Relaxed structures: WCo3PtNi3

A uniaxial stress strained WCo3PtNi3 along [110]. Positive strain is tensile. The atoms and the rest of the lattice relaxed, so that the only stress is the imposed one.

WCo3PtNi3 (P-4m2), spin-polarized, relaxed in r2SCAN (VASP):
{"group": "P-4m2", "cell": {"a": 3.651, "c": 7.121}, "sites": [["Co", "1c", 0.5, 0.5, 0.5], ["Co", "2g", 0, 0.5, 0.7447], ["Ni", "1b", 0.5, 0.5, 0], ["Ni", "2g", 0, 0.5, 0.2554], ["Pt", "1a", 0, 0, 0], ["W", "1d", 0, 0, 0.5]]}

WCo3PtNi3 (P-4m2), -2% uniaxial strain along [110], spin-polarized, relaxed in r2SCAN (VASP):
{"group": "C222", "cell": {"a": 5.06, "b": 5.149, "c": 7.211}, "sites": [["Co", "2c", 0, 0.5, 0.5], ["Co", "4k", 0.25, 0.25, 0.7445], ["Ni", "2b", 0, 0.5, 0], ["Ni", "4k", 0.25, 0.25, 0.2554], ["Pt", "2a", 0, 0, 0], ["W", "2d", 0, 0, 0.5]]}

WCo3PtNi3 (P-4m2), -2% uniaxial strain along [110], spin-polarized, relaxed in PBEsol (VASP):
{"group": "C222", "cell": {"a": 4.952, "b": 5.057, "c": 7.264}, "sites": [["Co", "2c", 0, 0.5, 0.5], ["Co", "4k", 0.25, 0.25, 0.7427], ["Ni", "2b", 0, 0.5, 0], ["Ni", "4k", 0.25, 0.25, 0.256], ["Pt", "2a", 0, 0, 0], ["W", "2d", 0, 0, 0.5]]}

WCo3PtNi3 (P-4m2), -1% uniaxial strain along [110], spin-polarized, relaxed in r2SCAN (VASP):
{"group": "C222", "cell": {"a": 5.112, "b": 5.158, "c": 7.164}, "sites": [["Co", "2c", 0, 0.5, 0.5], ["Co", "4k", 0.25, 0.25, 0.7446], ["Ni", "2b", 0, 0.5, 0], ["Ni", "4k", 0.25, 0.25, 0.2554], ["Pt", "2a", 0, 0, 0], ["W", "2d", 0, 0, 0.5]]}

WCo3PtNi3 (P-4m2), -1% uniaxial strain along [110], spin-polarized, relaxed in PBEsol (VASP):
{"group": "C222", "cell": {"a": 5.003, "b": 5.055, "c": 7.227}, "sites": [["Co", "2c", 0, 0.5, 0.5], ["Co", "4k", 0.25, 0.25, 0.7425], ["Ni", "2b", 0, 0.5, 0], ["Ni", "4k", 0.25, 0.25, 0.256], ["Pt", "2a", 0, 0, 0], ["W", "2d", 0, 0, 0.5]]}

WCo3PtNi3 (P-4m2), +1% uniaxial strain along [110], spin-polarized, relaxed in r2SCAN (VASP):
{"group": "C222", "cell": {"a": 5.166, "b": 5.215, "c": 7.078}, "sites": [["Co", "2c", 0, 0.5, 0.5], ["Co", "4k", 0.25, 0.25, 0.2551], ["Ni", "2b", 0, 0.5, 0], ["Ni", "4k", 0.25, 0.25, 0.7446], ["Pt", "2a", 0, 0, 0], ["W", "2d", 0, 0, 0.5]]}

WCo3PtNi3 (P-4m2), +1% uniaxial strain along [110], spin-polarized, relaxed in PBEsol (VASP):
{"group": "C222", "cell": {"a": 5.052, "b": 5.104, "c": 7.154}, "sites": [["Co", "2c", 0, 0.5, 0.5], ["Co", "4k", 0.25, 0.25, 0.2579], ["Ni", "2b", 0, 0.5, 0], ["Ni", "4k", 0.25, 0.25, 0.7441], ["Pt", "2a", 0, 0, 0], ["W", "2d", 0, 0, 0.5]]}

WCo3PtNi3 (P-4m2), +2% uniaxial strain along [110], spin-polarized, relaxed in r2SCAN (VASP):
{"group": "C222", "cell": {"a": 5.168, "b": 5.267, "c": 7.034}, "sites": [["Co", "2c", 0, 0.5, 0.5], ["Co", "4k", 0.25, 0.25, 0.2549], ["Ni", "2b", 0, 0.5, 0], ["Ni", "4k", 0.25, 0.25, 0.7446], ["Pt", "2a", 0, 0, 0], ["W", "2d", 0, 0, 0.5]]}

WCo3PtNi3 (P-4m2), +2% uniaxial strain along [110], spin-polarized, relaxed in PBEsol (VASP):
{"group": "C222", "cell": {"a": 5.052, "b": 5.154, "c": 7.116}, "sites": [["Co", "2c", 0, 0.5, 0.5], ["Co", "4k", 0.25, 0.25, 0.2581], ["Ni", "2b", 0, 0.5, 0], ["Ni", "4k", 0.25, 0.25, 0.7441], ["Pt", "2a", 0, 0, 0], ["W", "2d", 0, 0, 0.5]]}

WCo3PtNi3 (P-4m2), +2% uniaxial strain along [110], other dimensions held, spin-polarized, relaxed in r2SCAN (VASP):
{"group": "C222", "cell": {"a": 5.163, "b": 5.267, "c": 7.12}, "sites": [["Co", "2c", 0, 0.5, 0.5], ["Co", "4k", 0.25, 0.25, 0.2551], ["Ni", "2b", 0, 0.5, 0], ["Ni", "4k", 0.25, 0.25, 0.7443], ["Pt", "2a", 0, 0, 0], ["W", "2d", 0, 0, 0.5]]}

WCo3PtNi3 (P-4m2), +2% uniaxial strain along [110], other dimensions held, spin-polarized, relaxed in PBEsol (VASP):
{"group": "C222", "cell": {"a": 5.053, "b": 5.154, "c": 7.191}, "sites": [["Co", "2c", 0, 0.5, 0.5], ["Co", "4k", 0.25, 0.25, 0.2583], ["Ni", "2b", 0, 0.5, 0], ["Ni", "4k", 0.25, 0.25, 0.7438], ["Pt", "2a", 0, 0, 0], ["W", "2d", 0, 0, 0.5]]}
